Relaxed structures: LaGaO3

In LaGaO3, one O atom in 24 (site 2 of 2) was replaced by P, S or Se. All runs used one cell of 40 atoms, in which the atoms and the lattice relaxed.

LaGaO3 (Pnma), relaxed in r2SCAN:
{"group": "Pnma", "cell": {"a": 5.502, "b": 7.785, "c": 5.521}, "sites": [["Ga", "4a", 0, 0, 0], ["La", "4c", 0.0211, 0.25, 0.4947], ["O", "4c", 0.0089, 0.75, 0.069], ["O", "8d", 0.2252, 0.5369, 0.7258]]}

P substituting for O (site 2 of 2) in LaGaO3 (Pnma), 1 in 24, spin-polarized, relaxed in r2SCAN (doubtful: the cells may differ in a second way, such as a distortion that only some of them made, so their differences needn't come from the stated change):
40
Lattice="-5.4997 0.0069 -5.5381 5.6175 -0.0164 -5.6563 5.575 -7.9137 -0.0658" pbc="T T T"
O 4.078 -4.133 -10.041
O 1.338 -3.683 -9.651
O -0.988 -0.051 -9.492
O 2.704 -5.928 -8.579
La 5.564 -5.739 -8.645
Ga 2.863 -3.925 -8.435
La -0.097 -2.177 -8.417
O 3.26 -2.03 -8.362
Ga -2.689 -0.01 -8.319
P 6.834 -7.871 -7.299
O 4.396 -4.233 -7.192
O 7.191 -4.172 -6.905
O 9.581 -7.677 -6.802
O 1.632 -3.825 -6.846
O 3.926 -7.688 -6.728
O 5.525 -2.003 -5.915
La 2.84 -5.852 -5.679
Ga 5.609 -3.995 -5.653
La 2.955 -1.961 -5.731
La 8.316 -5.95 -5.571
Ga 0.051 -3.922 -5.614
La -2.746 -2.086 -5.584
O -0.306 -2.021 -5.624
O 0.295 -5.909 -5.467
Ga -5.454 0.008 -5.535
Ga -0.092 -0.01 -5.451
O 5.641 -5.894 -5.226
O -3.762 -0.211 -4.557
O 4.024 -3.711 -4.436
O 1.728 -0.273 -4.41
O 1.219 -3.763 -4.009
O -0.974 -0.039 -3.818
O 2.901 -5.898 -3.265
Ga -2.627 -0.005 -2.978
Ga 2.795 -4.007 -2.854
La 5.587 -5.965 -2.789
La 0.115 -1.954 -2.786
O 2.898 -2.016 -2.536
O 6.7 -7.879 -1.758
O 4.377 -4.169 -1.655

P substituting for O (site 2 of 2) in LaGaO3 (Pnma), 1 in 24, spin-polarized, relaxed in PBEsol:
40
Lattice="-5.468 0.0119 -5.5574 5.5748 -0.0277 -5.6658 5.5492 -7.8807 -0.0653" pbc="T T T"
O 1.619 -3.636 -9.99
O -1.067 -0.272 -9.601
O 2.88 -5.913 -8.78
La 5.371 -5.737 -8.557
La 0.193 -2.036 -8.464
Ga 2.824 -3.915 -8.43
Ga -2.669 -0.025 -8.361
O 2.873 -2.034 -8.081
P 6.91 -7.583 -7.219
O 1.318 -4.199 -7.174
O 6.848 -4.236 -7.222
O 9.515 -7.56 -6.9
O 4.095 -4.282 -6.932
O 4.015 -7.575 -6.837
O 5.472 -1.998 -6.077
O -0.109 -2.035 -5.997
La 2.685 -5.906 -5.748
Ga 5.572 -0.038 -5.667
La 8.268 -5.748 -5.614
Ga 5.552 -3.973 -5.645
Ga 0.08 -3.916 -5.638
La -2.558 -2.016 -5.615
La 2.951 -1.944 -5.624
Ga 5.542 -7.877 -5.491
O 0.138 -5.888 -5.268
O 5.608 -5.889 -5.116
O -3.821 -0.317 -4.53
O 1.545 -3.626 -4.345
O 1.592 -0.417 -4.272
O 4.298 -3.56 -4.152
O -1.221 -3.732 -4.087
O -1.099 -0.395 -3.969
O 3.015 -5.895 -3.419
Ga -2.638 -0.031 -3.002
Ga 2.813 -3.982 -2.884
La 5.415 -5.915 -2.761
La 0.231 -2.024 -2.79
O 2.781 -2.006 -2.413
O 6.707 -7.63 -1.68
O 4.03 -4.289 -1.354

S substituting for O (site 2 of 2) in LaGaO3 (Pnma), 1 in 24, relaxed in r2SCAN:
40
Lattice="-5.5282 0.0125 -5.5403 5.6378 -0.024 -5.6511 5.6086 -7.8348 -0.0637" pbc="T T T"
O 1.594 -3.634 -9.912
O -1.13 -0.244 -9.609
O 2.91 -5.873 -8.776
La 5.419 -5.711 -8.542
La 0.156 -2.023 -8.474
Ga 2.856 -3.882 -8.414
Ga -2.717 -0.015 -8.334
O 2.923 -1.994 -8.062
S 6.912 -7.569 -7.242
O 6.964 -4.232 -7.165
O 1.372 -4.141 -7.117
O 4.169 -4.227 -6.951
O 9.763 -7.54 -6.935
O 4.006 -7.556 -6.783
O -0.089 -1.985 -5.975
O 5.58 -1.994 -6.018
La 2.74 -5.854 -5.678
La 8.405 -5.794 -5.656
Ga 5.629 -3.962 -5.642
Ga 0.075 -3.874 -5.622
La -2.628 -1.982 -5.582
La 2.966 -1.925 -5.607
Ga 5.552 -7.838 -5.508
Ga -5.499 0.007 -5.547
O 0.144 -5.845 -5.263
O 5.648 -5.877 -5.159
O -3.896 -0.295 -4.419
O 1.526 -3.619 -4.297
O 1.582 -0.361 -4.289
O 4.303 -3.584 -4.182
O -1.271 -3.696 -4.114
O -1.135 -0.37 -3.972
O 3.032 -5.877 -3.319
Ga 2.841 -3.954 -2.859
Ga -2.611 -0.026 -2.894
La 5.533 -5.879 -2.77
La 0.205 -1.996 -2.779
O 2.811 -1.994 -2.438
O 6.838 -7.601 -1.653
O 4.113 -4.241 -1.369

S substituting for O (site 2 of 2) in LaGaO3 (Pnma), 1 in 24, relaxed in PBEsol:
40
Lattice="-5.529 0.0062 -5.5156 5.6347 -0.0251 -5.622 5.6039 -7.8154 -0.0667" pbc="T T T"
O 1.648 -3.616 -9.927
O -1.119 -0.267 -9.546
O 2.906 -5.861 -8.752
La 5.36 -5.714 -8.485
La 0.22 -2.015 -8.455
Ga 2.849 -3.879 -8.374
Ga -2.718 -0.025 -8.291
O 2.871 -1.996 -7.997
S 6.897 -7.54 -7.226
O 6.899 -4.24 -7.189
O 1.31 -4.162 -7.138
O 9.731 -7.502 -6.884
O 4.108 -4.243 -6.869
O 3.991 -7.512 -6.743
O -0.097 -1.98 -5.987
O 5.551 -1.992 -6.01
La 2.678 -5.846 -5.664
La 8.341 -5.782 -5.629
Ga 5.619 -3.954 -5.617
Ga 0.071 -3.867 -5.598
La 2.998 -1.912 -5.573
Ga 5.552 -7.817 -5.484
La -2.579 -1.982 -5.549
Ga -5.505 0.001 -5.519
O 0.154 -5.833 -5.214
O 5.696 -5.863 -5.114
O -3.888 -0.325 -4.408
O 1.585 -3.587 -4.339
O 1.6 -0.381 -4.282
O 4.353 -3.564 -4.112
O -1.217 -3.657 -4.044
O -1.119 -0.409 -3.941
O 3.048 -5.869 -3.333
Ga 2.842 -3.949 -2.851
Ga -2.605 -0.032 -2.879
La 0.257 -2.003 -2.774
La 5.486 -5.864 -2.745
O 2.782 -1.992 -2.402
O 6.816 -7.56 -1.657
O 4.053 -4.249 -1.311

S substituting for O (site 2 of 2) in LaGaO3 (Pnma), 1 in 24, relaxed in HSE06:
40
Lattice="-5.5425 0.0058 -5.5217 5.6485 -0.0226 -5.6283 5.6154 -7.8296 -0.0652" pbc="T T T"
O 1.644 -3.63 -9.928
O -1.125 -0.268 -9.561
O 2.921 -5.87 -8.758
La 5.374 -5.718 -8.495
La 0.215 -2.019 -8.459
Ga 2.854 -3.884 -8.381
Ga -2.727 -0.023 -8.3
O 2.877 -2 -8.015
S 6.913 -7.551 -7.229
O 6.92 -4.239 -7.189
O 1.317 -4.165 -7.14
O 9.762 -7.525 -6.897
O 4.121 -4.24 -6.88
O 3.999 -7.538 -6.751
O -0.1 -1.988 -5.979
O 5.57 -1.992 -6.01
La 2.689 -5.86 -5.666
La 8.368 -5.786 -5.636
Ga 5.632 -3.96 -5.622
Ga 0.071 -3.874 -5.604
La -2.59 -1.985 -5.556
La 3.01 -1.914 -5.577
Ga 5.561 -7.833 -5.488
Ga -5.516 0 -5.529
O 0.15 -5.844 -5.224
O 5.696 -5.874 -5.128
O -3.897 -0.317 -4.412
O 1.582 -3.604 -4.337
O 1.599 -0.374 -4.281
O -1.227 -3.672 -4.054
O 4.36 -3.571 -4.119
O -1.126 -0.397 -3.949
O 3.053 -5.878 -3.326
Ga 2.848 -3.954 -2.854
Ga -2.61 -0.035 -2.883
La 5.499 -5.873 -2.751
La 0.256 -2.003 -2.779
O 2.781 -1.993 -2.409
O 6.835 -7.571 -1.655
O 4.067 -4.247 -1.319

S substituting for O (site 2 of 2) in LaGaO3 (Pnma), 1 in 24, relaxed in HISS:
40
Lattice="-5.5054 0.0111 -5.5076 5.6118 -0.0236 -5.6151 5.583 -7.79 -0.0627" pbc="T T T"
O 1.595 -3.62 -9.861
O -1.126 -0.24 -9.548
O 2.896 -5.838 -8.715
La 5.379 -5.684 -8.485
Ga 2.839 -3.861 -8.361
La 0.173 -2.012 -8.427
Ga -2.708 -0.017 -8.281
O 2.894 -1.985 -8.017
S 6.88 -7.524 -7.198
O 6.918 -4.204 -7.129
O 1.352 -4.118 -7.083
O 9.717 -7.502 -6.891
O 4.138 -4.199 -6.901
O 3.987 -7.515 -6.743
O 5.55 -1.982 -5.974
O -0.089 -1.975 -5.938
La 2.711 -5.823 -5.645
La 8.352 -5.759 -5.616
Ga 0.074 -3.852 -5.589
Ga 5.6 -3.941 -5.607
La 2.965 -1.911 -5.57
Ga 5.527 -7.794 -5.474
La -2.604 -1.971 -5.547
Ga -5.477 0.006 -5.514
O 0.144 -5.812 -5.234
O 5.63 -5.844 -5.132
O -3.881 -0.292 -4.391
O 1.528 -3.603 -4.28
O 1.578 -0.354 -4.261
O -1.258 -3.675 -4.083
O 4.293 -3.568 -4.147
O -1.13 -0.368 -3.949
O 3.021 -5.845 -3.296
Ga -2.598 -0.028 -2.877
Ga 2.83 -3.933 -2.843
La 0.218 -1.987 -2.765
La 5.494 -5.846 -2.75
O 2.79 -1.983 -2.426
O 6.807 -7.557 -1.64
O 4.083 -4.211 -1.352

Se substituting for O (site 2 of 2) in LaGaO3 (Pnma), 1 in 24, relaxed in r2SCAN (doubtful: the cells may differ in a second way, such as a distortion that only some of them made, so their differences needn't come from the stated change):
40
Lattice="-5.5474 0.0114 -5.5566 5.6758 -0.0193 -5.6865 5.6333 -7.8494 -0.0708" pbc="T T T"
O 4.116 -4.041 -10.095
O 1.345 -3.658 -9.676
O -1.072 -0.084 -9.605
La 5.507 -5.689 -8.72
O 2.79 -5.874 -8.646
Ga 2.877 -3.871 -8.467
La -0.143 -2.159 -8.488
O 3.282 -1.989 -8.35
Ga -2.726 -0.012 -8.348
Se 6.863 -7.779 -7.398
O 4.443 -4.178 -7.222
O 9.772 -7.606 -6.878
O 7.271 -4.154 -6.935
O 1.66 -3.819 -6.87
O 3.959 -7.623 -6.736
O 5.614 -1.996 -5.939
La 3.002 -1.902 -5.761
La 2.858 -5.802 -5.689
Ga 5.676 -3.977 -5.684
O -0.277 -1.982 -5.716
Ga 0.155 -7.834 -5.629
La 8.434 -5.932 -5.631
Ga 0.068 -3.871 -5.645
La -2.756 -2.054 -5.608
O 0.291 -5.85 -5.463
Ga -0.098 -0.011 -5.445
O 5.713 -5.869 -5.253
O -3.773 -0.198 -4.551
O 4.054 -3.679 -4.465
O 1.72 -0.285 -4.406
O 1.225 -3.743 -4.015
O -0.949 -0.076 -3.818
O 2.997 -5.872 -3.274
Ga -2.581 0.001 -2.973
Ga 2.809 -3.995 -2.861
La 5.663 -5.91 -2.802
La 0.134 -1.954 -2.762
O 2.911 -2.013 -2.531
O 6.805 -7.792 -1.751
O 4.417 -4.152 -1.66

Se substituting for O (site 2 of 2) in LaGaO3 (Pnma), 1 in 24, relaxed in PBEsol:
40
Lattice="-5.5398 0.0116 -5.53 5.6679 -0.0327 -5.6592 5.635 -7.8392 -0.0796" pbc="T T T"
O 1.66 -3.63 -9.963
O -1.103 -0.265 -9.587
O 2.942 -5.877 -8.788
La 5.385 -5.663 -8.586
La 0.211 -2.052 -8.512
Ga 2.868 -3.88 -8.412
Ga -2.703 -0.024 -8.318
O 2.907 -2.01 -8.034
Se 6.929 -7.539 -7.292
O 1.345 -4.17 -7.165
O 6.96 -4.243 -7.219
O 9.802 -7.53 -6.929
O 4.157 -4.259 -6.927
O 3.991 -7.558 -6.741
O -0.095 -1.994 -6.023
O 5.584 -2.007 -6.037
La 2.715 -5.863 -5.701
La 8.418 -5.761 -5.651
Ga 5.65 -3.981 -5.653
Ga 0.094 -3.863 -5.638
La -2.579 -1.985 -5.583
La 3.022 -1.91 -5.6
Ga 5.575 -7.838 -5.479
Ga -5.51 0.003 -5.532
O 0.174 -5.838 -5.261
O 5.716 -5.882 -5.115
O -3.87 -0.321 -4.448
O 1.574 -3.604 -4.335
O 1.616 -0.399 -4.286
O 4.35 -3.57 -4.171
O -1.244 -3.667 -4.094
O -1.095 -0.445 -3.937
O 3.107 -5.891 -3.379
Ga 2.866 -3.973 -2.879
Ga -2.576 -0.049 -2.912
La 0.29 -2.009 -2.765
La 5.525 -5.892 -2.747
O 2.818 -2.008 -2.426
O 6.848 -7.606 -1.691
O 4.092 -4.269 -1.352

Se substituting for O (site 2 of 2) in LaGaO3 (Pnma), 1 in 24, relaxed in HSE06 (doubtful: the cells may differ in a second way, such as a distortion that only some of them made, so their differences needn't come from the stated change):
40
Lattice="-5.5511 0.0068 -5.5553 5.6737 -0.0115 -5.6793 5.6255 -7.826 -0.0657" pbc="T T T"
O 4.085 -4.07 -10.107
O 1.32 -3.63 -9.649
O -1.067 -0.06 -9.587
La 5.502 -5.675 -8.728
O 2.752 -5.852 -8.626
Ga 2.868 -3.858 -8.46
La -0.177 -2.161 -8.484
O 3.315 -1.982 -8.359
Ga -2.735 -0.013 -8.337
Se 6.845 -7.778 -7.394
O 4.45 -4.177 -7.226
O 7.287 -4.13 -6.897
O 9.75 -7.571 -6.847
O 1.675 -3.778 -6.843
O 3.944 -7.586 -6.72
O 5.598 -1.982 -5.935
La 3.019 -1.878 -5.78
La 2.85 -5.77 -5.681
Ga 5.669 -3.963 -5.679
O -0.316 -1.978 -5.682
Ga 0.151 -7.813 -5.626
La 8.393 -5.928 -5.604
Ga 0.06 -3.86 -5.641
La -2.768 -2.07 -5.604
O 0.321 -5.831 -5.473
Ga -0.114 -0.009 -5.442
O 5.729 -5.848 -5.238
O -3.763 -0.206 -4.56
O 4.031 -3.664 -4.478
O 1.736 -0.286 -4.413
O 1.189 -3.738 -3.98
O -0.931 -0.051 -3.797
O 2.975 -5.852 -3.272
Ga -2.583 0 -2.984
Ga 2.798 -3.983 -2.854
La 5.654 -5.897 -2.789
La 0.132 -1.938 -2.763
O 2.914 -2.007 -2.519
O 6.787 -7.784 -1.756
O 4.442 -4.127 -1.683

Se substituting for O (site 2 of 2) in LaGaO3 (Pnma), 1 in 24, relaxed in HISS (doubtful: the cells may differ in a second way, such as a distortion that only some of them made, so their differences needn't come from the stated change):
40
Lattice="-5.5218 0.0096 -5.5287 5.6449 -0.016 -5.6533 5.6016 -7.8022 -0.0672" pbc="T T T"
O 4.085 -4.033 -10.042
O 1.33 -3.64 -9.621
O -1.065 -0.064 -9.546
La 5.485 -5.656 -8.675
O 2.762 -5.836 -8.582
Ga 2.859 -3.847 -8.423
La -0.155 -2.152 -8.443
O 3.269 -1.976 -8.32
Ga -2.717 -0.012 -8.298
Se 6.822 -7.747 -7.354
O 4.418 -4.147 -7.182
O 7.231 -4.123 -6.891
O 9.717 -7.563 -6.828
O 1.649 -3.782 -6.832
O 3.934 -7.582 -6.694
O 5.584 -1.98 -5.894
La 2.842 -5.757 -5.658
Ga 5.642 -3.955 -5.653
O -0.287 -1.971 -5.662
La 2.995 -1.881 -5.738
Ga 0.154 -7.787 -5.599
La 8.375 -5.908 -5.586
Ga 0.062 -3.847 -5.614
La -2.753 -2.053 -5.578
O 0.298 -5.812 -5.448
Ga -0.111 -0.012 -5.418
O 5.682 -5.833 -5.23
O -3.753 -0.19 -4.529
O 4.027 -3.664 -4.445
O 1.716 -0.274 -4.381
O 1.209 -3.726 -3.987
O -0.943 -0.063 -3.794
O 2.968 -5.835 -3.244
Ga -2.571 0.002 -2.966
La 5.629 -5.877 -2.779
Ga 2.791 -3.971 -2.844
La 0.134 -1.937 -2.755
O 2.895 -2.001 -2.523
O 6.767 -7.756 -1.739
O 4.397 -4.114 -1.653
